Relaxed structures: Fe4Co

Films of Fe4Co with (10-11) faces were cut to different thicknesses. Each has the bulk's composition, and bare surfaces. Indices refer to the conventional cell of the ordered crystal (R-3m). On the cubic axes of the simpler crystal in which Fe and Co aren't told apart, (10-11) is of the type {733}. The in-plane lattice was held at the bulk's, and all atoms relaxed.

Fe4Co (R-3m), relaxed in PBEsol (VASP) (doubtful):
{"group": "R-3m", "cell": {"a": 2.405, "c": 29.48}, "sites": [["Co", "3a", 0, 0, 0], ["Fe", "6c", 0, 0, 0.2003], ["Fe", "6c", 0, 0, 0.4006]]}

The (10-11) surface of Fe4Co (R-3m), 4.2 Å film, relaxed in PBEsol (VASP) (doubtful):
10
Lattice="9.9246 -0.0001 0 -0.2913 2.3872 0 0 0 16.7416" pbc="T T F"
Fe 7.351 2.109 7.003
Fe 3.557 0.434 7.395
Co 9.481 1.157 7.35
Fe 5.395 1.87 7.457
Fe 1.601 0.195 7.816
Fe 7.741 0.945 8.926
Fe 5.785 0.706 9.346
Fe 3.656 1.658 9.285
Co 9.494 2.37 9.391
Fe 1.699 1.419 9.738

The (10-11) surface of Fe4Co (R-3m), 6.2 Å film, relaxed in PBEsol (VASP) (doubtful):
15
Lattice="9.9246 -0.0001 0 -0.2913 2.3872 0 0 0 18.819" pbc="T T F"
Fe 7.568 2.135 6.689
Fe 3.863 0.472 7.073
Co 9.608 1.173 7.379
Fe 5.559 1.89 7.697
Fe 1.776 0.217 8.1
Fe 7.586 0.926 8.653
Fe 3.455 1.633 9.027
Co 9.342 2.352 9.409
Fe 5.595 0.683 9.792
Fe 1.465 1.39 10.166
Fe 7.274 2.099 10.719
Fe 3.492 0.426 11.122
Co 9.367 1.143 11.44
Fe 5.187 1.844 11.746
Fe 1.482 0.181 12.13

The (10-11) surface of Fe4Co (R-3m), 8.3 Å film, relaxed in PBEsol (VASP) (doubtful):
20
Lattice="9.9246 -0.0001 0 -0.2913 2.3872 0 0 0 20.8963" pbc="T T F"
Fe 7.59 2.138 6.66
Fe 3.815 0.466 7.049
Co 9.611 1.173 7.378
Fe 5.547 1.888 7.734
Fe 1.774 0.216 8.116
Fe 7.583 0.925 8.595
Fe 3.502 1.639 9.005
Co 9.343 2.352 9.44
Fe 5.561 0.679 9.79
Fe 1.483 1.392 10.17
Fe 7.276 2.099 10.727
Fe 3.489 0.426 11.106
Co 9.341 1.14 11.456
Fe 5.257 1.853 11.891
Fe 1.468 0.179 12.302
Fe 7.277 0.888 12.78
Fe 3.213 1.603 13.162
Co 9.073 2.319 13.519
Fe 5.236 0.639 13.847
Fe 1.169 1.354 14.236
